Trigonal Sr2LaAl9 from first principles

This crystal was modelled from Ca2LaAl9 (R-3m) by replacing Ca by Sr.

Method
Our DFT code relaxed the cell in r2SCAN, with our DFT code's soft PAW datasets, plane waves to 500 eV, Gaussian smearing of 0.1 eV. A copy was also relaxed with PBEsol (our DFT code).

Computing times, on virtual CPUs of a shared AMD EPYC server
Method | k-points | One run
r2SCAN (our DFT code) | 7×7×7 | 78 s on 1 CPU
PBEsol (our DFT code) | 7×7×7 | 35 s on 1 CPU
OFR2 (VASP) | 7×7×7 | not given
SCAN (GPAW) | 7×7×7 | not given
HSE06 (our DFT code) | 7×7×7 | 35 s on 8 CPUs
HSE12+SOC (our DFT code) | 7×7×7 | 3.5 min on 16 CPUs
One run is the wall time to compute the 12-atom cell from scratch, at fixed geometry with those k-points, plus any analysis of its bands, orbitals and charges, which differs between methods.

The resistivity is only the part that phonons cause in a perfect, ordered crystal, by the Boltzmann equation with harmonic phonons and no thermal expansion. In tests, half of 74 compounds measured 1.1 to 2 times r2SCAN's value, or 1.2 to 2.1 times PBEsol's, in part from their defects. A quarter measured more, carbides often several times as much, and a few about a third less than was computed. The mean over directions is the inverse of the mean conductivity, and is near a polycrystal's value.

Structure
data_Sr2LaAl9
_symmetry_space_group_name_H-M 'R-3m'
_symmetry_Int_Tables_number 166
_cell_length_a 5.752
_cell_length_b 5.752
_cell_length_c 27.132
_cell_angle_alpha 90
_cell_angle_beta 90
_cell_angle_gamma 120
loop_
_atom_site_label
_atom_site_fract_x
_atom_site_fract_y
_atom_site_fract_z
Al1 0 0 0.5
Al2 0 0 0.335
Al3 0.502 0.004 0.0796
Sr1 0 0 0.142
La1 0 0 0

Properties
Property | r2SCAN | PBEsol
Formation energy (eV/atom) | −0.308 | −0.288
Volume per atom (Å³) | 21.60 | 21.18
Resistivity from phonons at 300 K (mean over directions), in μΩ cm | 36.8 | 35.3
Bulk modulus (GPa) | n/a | 63

It has no band gap in r2SCAN. It has none in HSE06 or HSE12+SOC either.

Stability
At 0 K, r2SCAN finds no imaginary vibration in a supercell of 96 atoms.